Relaxed structures: Hf2SnSSe5

A uniaxial stress strained Hf2SnSSe5 along [010]. Positive strain is tensile. Indices refer to the conventional cell of the ordered crystal (Cm). On the hexagonal axes of the simpler crystal in which S and Se aren't told apart, [010] is of the type <10-10>. The atoms and the rest of the lattice relaxed, so that the only stress is the imposed one.

Hf2SnSSe5 (Cm), relaxed in vdW-DF2 (VASP):
{"group": "Cm", "cell": {"a": 6.908, "b": 11.712, "c": 6.322, "beta": 91.01}, "sites": [["Hf", "4b", 0.1601, 0.1603, 0.9776], ["S", "2a", 0.0214, 0, 0.7635], ["Se", "2a", 0.3142, 0, 0.2582], ["Se", "4b", 0.3472, 0.3239, 0.2463], ["Se", "4b", 0.4984, 0.1675, 0.7467], ["Sn", "2a", 0.1532, 0.5, 0.0372]]}

Hf2SnSSe5 (Cm), relaxed in HSE06+D3(BJ) (our DFT code):
{"group": "Cm", "cell": {"a": 6.459, "b": 11.125, "c": 5.998, "beta": 90.46}, "sites": [["Hf", "4b", 0.164, 0.1637, 0.9896], ["S", "2a", 0.0011, 0, 0.7599], ["Se", "2a", 0.327, 0, 0.262], ["Se", "4b", 0.0002, 0.3344, 0.7342], ["Se", "4b", 0.3382, 0.3292, 0.2604], ["Sn", "2a", 0.1671, 0.5, 0.0096]]}

Hf2SnSSe5 (Cm), +1% uniaxial strain along [010], relaxed in r2SCAN+D3(BJ) (our DFT code):
{"group": "Cm", "cell": {"a": 6.522, "b": 11.369, "c": 6.218, "beta": 90.67}, "sites": [["Hf", "4b", 0.3364, 0.3366, 0.0102], ["S", "2a", 0.4978, 0.5, 0.2288], ["Se", "2a", 0.1721, 0.5, 0.7489], ["Se", "4b", 0.0006, 0.3338, 0.2543], ["Se", "4b", 0.1617, 0.171, 0.7511], ["Sn", "2a", 0.3327, 0, 0.9909]]}

Hf2SnSSe5 (Cm), +1% uniaxial strain along [010], relaxed in rVV10 (our DFT code):
{"group": "Cm", "cell": {"a": 6.677, "b": 11.578, "c": 6.055, "beta": 90.95}, "sites": [["Hf", "4b", 0.3376, 0.3381, 0.0141], ["S", "2a", 0.491, 0.5, 0.24], ["Se", "2a", 0.1786, 0.5, 0.7369], ["Se", "4b", 0.0032, 0.3316, 0.2652], ["Se", "4b", 0.1569, 0.1746, 0.7407], ["Sn", "2a", 0.3351, 0, 0.9832]]}

Hf2SnSSe5 (Cm), +1% uniaxial strain along [010], relaxed in vdW-DF2 (VASP):
{"group": "Cm", "cell": {"a": 6.89, "b": 11.83, "c": 6.299, "beta": 91.3}, "sites": [["Hf", "4b", 0.1598, 0.16, 0.9778], ["S", "2a", 0.0203, 0, 0.764], ["Se", "2a", 0.3155, 0, 0.2579], ["Se", "4b", 0.3475, 0.3241, 0.2467], ["Se", "4b", 0.4974, 0.168, 0.7466], ["Sn", "2a", 0.1546, 0.5, 0.0359]]}

Hf2SnSSe5 (Cm), +1% uniaxial strain along [010], relaxed in HSE06+D3(BJ) (our DFT code):
{"group": "Cm", "cell": {"a": 6.443, "b": 11.237, "c": 5.986, "beta": 90.71}, "sites": [["Hf", "4b", 0.3362, 0.3365, 0.0106], ["S", "2a", 0.4993, 0.5, 0.2399], ["Se", "2a", 0.1725, 0.5, 0.7384], ["Se", "4b", 0.1617, 0.1708, 0.7401], ["Se", "4b", 0.4999, 0.1656, 0.2651], ["Sn", "2a", 0.3326, 0, 0.9901]]}

Hf2SnSSe5 (Cm), +2% uniaxial strain along [010], relaxed in r2SCAN+D3(BJ) (our DFT code):
{"group": "Cm", "cell": {"a": 6.505, "b": 11.481, "c": 6.205, "beta": 90.92}, "sites": [["Hf", "4b", 0.3366, 0.3367, 0.0104], ["S", "2a", 0.4983, 0.5, 0.2285], ["Se", "2a", 0.1715, 0.5, 0.7494], ["Se", "4b", 0.0008, 0.3338, 0.2538], ["Se", "4b", 0.1615, 0.1709, 0.7515], ["Sn", "2a", 0.3324, 0, 0.9909]]}

Hf2SnSSe5 (Cm), +2% uniaxial strain along [010], relaxed in rVV10 (our DFT code):
{"group": "Cm", "cell": {"a": 6.658, "b": 11.692, "c": 6.039, "beta": 91.19}, "sites": [["Hf", "4b", 0.3379, 0.3382, 0.014], ["S", "2a", 0.4915, 0.5, 0.2397], ["Se", "2a", 0.178, 0.5, 0.7373], ["Se", "4b", 0.0034, 0.3315, 0.2648], ["Se", "4b", 0.1567, 0.1745, 0.7409], ["Sn", "2a", 0.3344, 0, 0.9838]]}

Hf2SnSSe5 (Cm), +2% uniaxial strain along [010], relaxed in vdW-DF2 (VASP):
{"group": "Cm", "cell": {"a": 6.87, "b": 11.947, "c": 6.278, "beta": 91.55}, "sites": [["Hf", "4b", 0.3404, 0.3402, 0.022], ["S", "2a", 0.4809, 0.5, 0.2354], ["Se", "2a", 0.1835, 0.5, 0.7424], ["Se", "4b", 0.0033, 0.3317, 0.2533], ["Se", "4b", 0.1521, 0.1757, 0.7531], ["Sn", "2a", 0.3439, 0, 0.9654]]}

Hf2SnSSe5 (Cm), +2% uniaxial strain along [010], relaxed in HSE06+D3(BJ) (our DFT code):
{"group": "Cm", "cell": {"a": 6.425, "b": 11.349, "c": 5.978, "beta": 90.97}, "sites": [["Hf", "4b", 0.3365, 0.3367, 0.0108], ["S", "2a", 0.4999, 0.5, 0.2394], ["Se", "2a", 0.1719, 0.5, 0.7389], ["Se", "4b", 0, 0.3345, 0.2643], ["Se", "4b", 0.1615, 0.1707, 0.7407], ["Sn", "2a", 0.3323, 0, 0.99]]}

Hf2SnSSe5 (Cm), +3% uniaxial strain along [010], relaxed in r2SCAN+D3(BJ) (our DFT code):
{"group": "Cm", "cell": {"a": 6.488, "b": 11.594, "c": 6.192, "beta": 91.18}, "sites": [["Hf", "4b", 0.3369, 0.3367, 0.0105], ["S", "2a", 0.499, 0.5, 0.228], ["Se", "2a", 0.1708, 0.5, 0.7498], ["Se", "4b", 0.0012, 0.3337, 0.2533], ["Se", "4b", 0.1611, 0.1709, 0.7518], ["Sn", "2a", 0.332, 0, 0.9909]]}

Hf2SnSSe5 (Cm), +3% uniaxial strain along [010], relaxed in rVV10 (our DFT code):
{"group": "Cm", "cell": {"a": 6.639, "b": 11.807, "c": 6.024, "beta": 91.46}, "sites": [["Hf", "4b", 0.3381, 0.3384, 0.0142], ["S", "2a", 0.4921, 0.5, 0.2394], ["Se", "2a", 0.1774, 0.5, 0.7375], ["Se", "4b", 0.0037, 0.3314, 0.2644], ["Se", "4b", 0.1565, 0.1744, 0.7411], ["Sn", "2a", 0.3338, 0, 0.9839]]}

Hf2SnSSe5 (Cm), +3% uniaxial strain along [010], relaxed in vdW-DF2 (VASP):
{"group": "Cm", "cell": {"a": 6.85, "b": 12.064, "c": 6.26, "beta": 91.84}, "sites": [["Hf", "4b", 0.3406, 0.3405, 0.0218], ["S", "2a", 0.4824, 0.5, 0.2347], ["Se", "2a", 0.1823, 0.5, 0.743], ["Se", "4b", 0.0043, 0.3312, 0.2532], ["Se", "4b", 0.1517, 0.1756, 0.7528], ["Sn", "2a", 0.3421, 0, 0.9667]]}

Hf2SnSSe5 (Cm), +3% uniaxial strain along [010], relaxed in HSE06+D3(BJ) (our DFT code):
{"group": "Cm", "cell": {"a": 6.405, "b": 11.46, "c": 5.974, "beta": 91.25}, "sites": [["Hf", "4b", 0.3368, 0.3368, 0.0111], ["S", "2a", 0.0005, 0, 0.2389], ["Se", "2a", 0.1711, 0.5, 0.7397], ["Se", "4b", 0.0002, 0.3345, 0.2634], ["Se", "4b", 0.1612, 0.1706, 0.7413], ["Sn", "2a", 0.3319, 0, 0.9898]]}

Hf2SnSSe5 (Cm), +3% uniaxial strain along [010], other dimensions held, relaxed in r2SCAN+D3(BJ) (our DFT code):
{"group": "Cm", "cell": {"a": 6.539, "b": 11.594, "c": 6.232, "beta": 90.41}, "sites": [["Hf", "4b", 0.3368, 0.3368, 0.0106], ["S", "2a", 0.4962, 0.5, 0.2256], ["Se", "2a", 0.1733, 0.5, 0.752], ["Se", "4b", 0.1638, 0.1708, 0.7544], ["Se", "4b", 0.4985, 0.1662, 0.2508], ["Sn", "2a", 0.3324, 0, 0.9907]]}

Hf2SnSSe5 (Cm), +3% uniaxial strain along [010], other dimensions held, relaxed in rVV10 (our DFT code):
{"group": "Cm", "cell": {"a": 6.694, "b": 11.807, "c": 6.071, "beta": 90.7}, "sites": [["Hf", "4b", 0.3381, 0.3385, 0.0148], ["S", "2a", 0.4893, 0.5, 0.2367], ["Se", "2a", 0.18, 0.5, 0.7397], ["Se", "4b", 0.0012, 0.3316, 0.2616], ["Se", "4b", 0.1586, 0.1745, 0.7442], ["Sn", "2a", 0.3349, 0, 0.9825]]}

Hf2SnSSe5 (Cm), +3% uniaxial strain along [010], other dimensions held, relaxed in vdW-DF2 (VASP):
{"group": "Cm", "cell": {"a": 6.908, "b": 12.064, "c": 6.323, "beta": 91.0}, "sites": [["Hf", "4b", 0.3406, 0.3406, 0.0231], ["S", "2a", 0.4761, 0.5, 0.2333], ["Se", "2a", 0.1864, 0.5, 0.7444], ["Se", "4b", 0.0011, 0.3315, 0.2498], ["Se", "4b", 0.1542, 0.1754, 0.7568], ["Sn", "2a", 0.3458, 0, 0.9631]]}

Hf2SnSSe5 (Cm), +3% uniaxial strain along [010], other dimensions held, relaxed in HSE06+D3(BJ) (our DFT code):
{"group": "Cm", "cell": {"a": 6.46, "b": 11.46, "c": 5.999, "beta": 90.47}, "sites": [["Hf", "4b", 0.3367, 0.3368, 0.0112], ["S", "2a", 0.498, 0.5, 0.2366], ["Se", "2a", 0.1735, 0.5, 0.7414], ["Se", "4b", 0.1638, 0.1705, 0.7436], ["Se", "4b", 0.4976, 0.1654, 0.2614], ["Sn", "2a", 0.3323, 0, 0.9897]]}
